Relaxed structures: Y3Au2Ga

One point defect at a time was put into Y3Au2Ga: Ga-on-Au antisite; Y interstitial. The perfect cell has 24 atoms. Its lattice was held, and the atoms relaxed.

A neutral Ga-on-Au antisite in Y3Au2Ga (P4/mmm), 24-atom cell, relaxed in r2SCAN:
{"group": "I4mm", "cell": {"a": 7.149, "c": 21.586}, "sites": [["Au", "2a", 0, 0, 0.173], ["Au", "2a", 0, 0, 0.6604], ["Au", "2a", 0, 0, 0.8391], ["Au", "4b", 0, 0.5, 0.1641], ["Au", "4b", 0, 0.5, 0.3354], ["Ga", "2a", 0, 0, 0.3308], ["Ga", "2a", 0, 0, 0.5027], ["Ga", "2a", 0, 0, 0.9971], ["Ga", "4b", 0, 0.5, 0.4997], ["Y", "8c", 0.2467, 0.2467, 0.7499], ["Y", "8c", 0.2473, 0.2473, 0.0831], ["Y", "8c", 0.2475, 0.2475, 0.4166]]}

A neutral Ga-on-Au antisite in Y3Au2Ga (P4/mmm), 24-atom cell, relaxed in PBEsol:
{"group": "I4mm", "cell": {"a": 7.071, "c": 21.381}, "sites": [["Au", "2a", 0, 0, 0.1732], ["Au", "2a", 0, 0, 0.6597], ["Au", "2a", 0, 0, 0.8396], ["Au", "4b", 0, 0.5, 0.1639], ["Au", "4b", 0, 0.5, 0.3359], ["Ga", "2a", 0, 0, 0.3305], ["Ga", "2a", 0, 0, 0.5027], ["Ga", "2a", 0, 0, 0.9967], ["Ga", "4b", 0, 0.5, 0.4997], ["Y", "8c", 0.2461, 0.2461, 0.7499], ["Y", "8c", 0.2471, 0.2471, 0.0831], ["Y", "8c", 0.2472, 0.2472, 0.4167]]}

A neutral Y interstitial in Y3Au2Ga (P4/mmm), 24-atom cell, relaxed in r2SCAN:
25
Lattice="0 7.1494 0 -7.1494 0 0 3.5747 3.5747 10.793" pbc="T T T"
Y -3.159 4.09 1.166
Au -5.105 1.762 1.738
Au -5.546 5.543 1.701
Au -1.276 5.866 1.73
Au -1.831 1.644 1.939
Y -0.121 3.595 3.366
Y -3.533 6.931 3.486
Y 0.166 7.2 3.648
Y -3.83 3.421 3.963
Ga -1.838 1.762 5.212
Ga 1.53 1.812 5.362
Ga -1.93 5.153 5.391
Ga 1.591 5.185 5.493
Y -3.829 7.119 6.819
Y -0.262 7.122 6.921
Y -0.188 3.485 7.17
Y -3.806 3.036 7.39
Au -2.343 5.244 8.242
Au 1.853 5.236 8.573
Au 1.356 8.432 8.963
Au -1.66 8.9 9.164
Y -0.497 6.221 9.882
Y 3.47 7.29 10.551
Y -3.403 3.88 10.692
Y 0.233 10.546 10.692

A neutral Y interstitial in Y3Au2Ga (P4/mmm), 24-atom cell, relaxed in PBEsol:
25
Lattice="0 7.0707 0 -7.0707 0 0 3.5353 3.5353 10.6907" pbc="T T T"
Y -3.167 4.064 1.121
Au -5.509 5.519 1.686
Au -1.282 5.799 1.738
Au -5.091 1.713 1.755
Au -1.843 1.63 1.9
Y -0.113 3.557 3.322
Y -3.509 6.86 3.469
Y 0.143 7.116 3.647
Y -3.763 3.394 3.883
Ga -1.8 1.779 5.165
Ga 1.504 1.838 5.304
Ga -1.893 5.089 5.341
Ga 1.59 5.109 5.454
Y -3.774 7.083 6.723
Y -0.249 7.043 6.869
Y -0.182 3.448 7.139
Y -3.736 3.007 7.308
Au -2.319 5.224 8.16
Au 1.86 5.215 8.442
Au 1.366 8.345 8.87
Au -1.623 8.729 9.094
Y -0.453 6.08 9.82
Y 3.432 7.176 10.468
Y -3.39 3.811 10.562
Y 0.216 10.412 10.597
